Relaxed structures: IrCu

Films of IrCu with (110) faces were cut to different thicknesses. Each has the bulk's composition, and bare surfaces. Indices refer to the conventional cell of the ordered crystal (P4/mmm). On the cubic axes of the simpler crystal in which Ir and Cu aren't told apart, (110) is of the type {100}. The in-plane lattice was held at the bulk's, and all atoms relaxed.

The (110) surface of IrCu (P4/mmm), 3.8 Å film, relaxed in PBEsol (GPAW):
4
Lattice="3.671 0 0 0 3.7529 0 0 0 14.8764" pbc="T T F"
Cu 1.835 0 6.468
Ir 0 1.876 6.633
Ir 0 0 8.243
Cu 1.835 1.876 8.408

The (110) surface of IrCu (P4/mmm), 7.5 Å film, relaxed in PBEsol (GPAW):
8
Lattice="3.671 0 0 0 3.7529 0 0 0 18.6293" pbc="T T F"
Cu 1.835 0 6.521
Ir 0 1.876 6.583
Ir 0 0 8.349
Cu 1.835 1.876 8.413
Cu 1.835 0 10.216
Ir 0 1.876 10.28
Ir 0 0 12.046
Cu 1.835 1.876 12.108

The (110) surface of IrCu (P4/mmm), 11.3 Å film, relaxed in PBEsol (GPAW):
12
Lattice="3.671 0 0 0 3.7529 0 0 0 22.3822" pbc="T T F"
Cu 1.835 0 6.507
Ir 0 1.876 6.594
Ir 0 0 8.34
Cu 1.835 1.876 8.404
Cu 1.835 0 10.24
Ir 0 1.876 10.252
Ir 0 0 12.13
Cu 1.835 1.876 12.142
Cu 1.835 0 13.978
Ir 0 1.876 14.042
Ir 0 0 15.788
Cu 1.835 1.876 15.875

The (110) surface of IrCu (P4/mmm), 15.0 Å film, relaxed in PBEsol (GPAW):
16
Lattice="3.671 0 0 0 3.7529 0 0 0 26.135" pbc="T T F"
Cu 1.835 0 6.502
Ir 0 1.876 6.585
Ir 0 0 8.34
Cu 1.835 1.876 8.401
Cu 1.835 0 10.235
Ir 0 1.876 10.255
Ir 0 0 12.124
Cu 1.835 1.876 12.128
Cu 1.835 0 14.007
Ir 0 1.876 14.011
Ir 0 0 15.88
Cu 1.835 1.876 15.9
Cu 1.835 0 17.734
Ir 0 1.876 17.795
Ir 0 0 19.55
Cu 1.835 1.876 19.633
